Computed properties of CoNiAl4O8 (F-43m)

CoNiAl4O8 was derived from CuAl2O4 (Fd-3m) by replacing 50% of the Cu by Co in an ordered pattern, then replacing Cu by Cd, then replacing Cd by Ni.

How was it computed?
r2SCAN: meta-GGA DFT (our DFT code), gave the structure
PBEsol: plane-wave DFT (our DFT code), relaxed for itself
MACE-MPA-0: machine-learned potential, relaxed for itself

Computing times, on virtual CPUs of a shared AMD EPYC server
Method | k-points | One run
r2SCAN (our DFT code) | 7×7×7 | 1.8 min on 1 CPU
r2SCAN (VASP) | 7×7×7 | not given
PBEsol (our DFT code) | 7×7×7 | 42 s on 1 CPU
revTPSS (VASP) | 7×7×7 | not given
HLE17 (VASP) | 7×7×7 | not given
HSE06 (VASP) | 4×4×4 | not given
MACE-MPA-0 | n/a | under 1 s on 1 CPU
PBEsol+DMFT (w2dynamics) | 12×12×12 | not given
One run is the wall time to compute the 14-atom cell from scratch, at fixed geometry with those k-points, plus any analysis of its bands, orbitals and charges, which differs between methods. DMFT's k-points and times are for primitive cells, which can have fewer atoms, and one run covers its bands and all the iterations of its loop.

r2SCAN often misses the gap of magnetic compounds like this one. Bulk CoNiAl4O8 was computed with parallel spins. At its relaxed geometry under PBEsol, the lower of two antiparallel starts ends about 15 meV per magnetic atom lower, so the moment, gap and stability given are not the ground state's.

What does the calculation predict?
Method | Formation energy (eV/atom) | Spin moment per atom (μB) | Volume per atom (Å³) | Bulk modulus (GPa)
r2SCAN | −2.643 | 0.36 | 9.43 | n/a
PBEsol | −2.359 | 0.36 | 9.42 | 205
MACE-MPA-0 | n/a | n/a | 9.80 | 189

It has no band gap in r2SCAN, and the states at the Fermi level are mainly Ni d. The hybrid HSE06 in our DFT code has no result, as its electronic state failed the program's own checks. Dynamical mean-field theory (PBEsol+DMFT in w2dynamics; U = 8.1 eV and J = 0.88 eV on Co d; U = 8.9 eV and J = 0.93 eV on Ni d; a static U of 8 eV on O p) describes the paramagnet at 600 K. Such results depend on U and J. The paramagnet is an insulator, but the Monte Carlo doesn't settle the size of its gap. It has unscreened d moments of up to 2.9 μB.

What has been measured?
A sample of this composition has been made, with a cell that fits Fd-3m (Gingasu et al., 2023).

What is known of its stability?
At 0 K, PBEsol finds no imaginary vibration at the zone centre.

Where are the atoms?
data_CoNiAl4O8
_symmetry_space_group_name_H-M 'F-43m'
_symmetry_Int_Tables_number 216
_cell_length_a 8.082
_cell_length_b 8.082
_cell_length_c 8.082
_cell_angle_alpha 90
_cell_angle_beta 90
_cell_angle_gamma 90
loop_
_atom_site_label
_atom_site_fract_x
_atom_site_fract_y
_atom_site_fract_z
O1 0.1105 0.1105 0.1105
O2 0.1391 0.1391 0.6391
Al1 0.1247 0.1247 0.8753
Co1 0.25 0.25 0.25
Ni1 0 0 0.5